Computed properties of WRe2S5Te (Cm)

WRe2S5Te was modelled from WMo2S5Te (Cm; itself made from MoS2 by substitution) by replacing Mo by Re.

The geometry is from r2SCAN+D3(BJ) (our DFT code, 500 eV cutoff) under symmetry constraints. Values from rVV10 (our DFT code), SCAN+rVV10 (VASP) and the hybrid HSE06+D3(BJ) (our DFT code) follow a separate relaxation.

Computing times, on virtual CPUs of a shared AMD EPYC server
Method | k-points | One run
r2SCAN+D3(BJ) (our DFT code) | 9×9×9 | 2.4 min on 2 CPUs
r2SCAN+D3(BJ) (GPAW) | 9×9×9 | not given
rVV10 (our DFT code) | 9×9×9 | 2.8 min on 1 CPU
r2SCAN (our DFT code) | 9×9×9 | 3.3 min on 1 CPU
SCAN+rVV10 (VASP) | 9×9×9 | not given
HISS (our DFT code) | 5×5×5 | 2.4 min on 4 CPUs
HSE06+D3(BJ) (our DFT code) | 9×9×9 | 90 s on 16 CPUs
One run is the wall time to compute the 9-atom cell from scratch, at fixed geometry with those k-points, plus any analysis of its bands, orbitals and charges, which differs between methods.

The formation energy's elemental references include the S8 molecule. HSE06+D3(BJ) (our DFT code): In tests on layered crystals, this functional made a layer's own lattice about 1% too small, and put the layers about 3% too close. SCAN+rVV10 is the meta-GGA SCAN with nonlocal correlation for dispersion forces. The density of states is a broadened average over interpolated bands, and can be 20% or more from the value at the Fermi level itself.

The crystal is monoclinic (Cm). Its primitive cell in extended XYZ format, in Å:
9
Lattice="0 -3.1298 0 -6.5508 1.5649 -0.0974 -1.2867 1.5649 -8.5315" pbc="T T T"
S -1.785 0 -1.615
S -2.146 -1.565 -4.481
S -5.953 0 -5.034
S -2.798 0 -7.395
S -6.152 1.565 -7.896
Re -0.439 -1.565 -2.701
Re -0.977 0 -5.915
Te -4.919 -1.565 -2.264
W -1.308 1.565 -8.497

Formation energy (eV/atom): r2SCAN+D3(BJ) gives −0.509, rVV10 gives −0.421, SCAN+rVV10 gives −0.419, HSE06+D3(BJ) gives −0.539
Volume per atom (Å³): r2SCAN+D3(BJ) gives 19.39, rVV10 gives 20.07, SCAN+rVV10 gives 19.43, HSE06+D3(BJ) gives 18.02
Density of states at E_F (states/eV per atom): r2SCAN+D3(BJ) gives 0.23, rVV10 gives 0.35, SCAN+rVV10 gives 0.18

It has no band gap in r2SCAN+D3(BJ), and the states at the Fermi level are mainly Re d.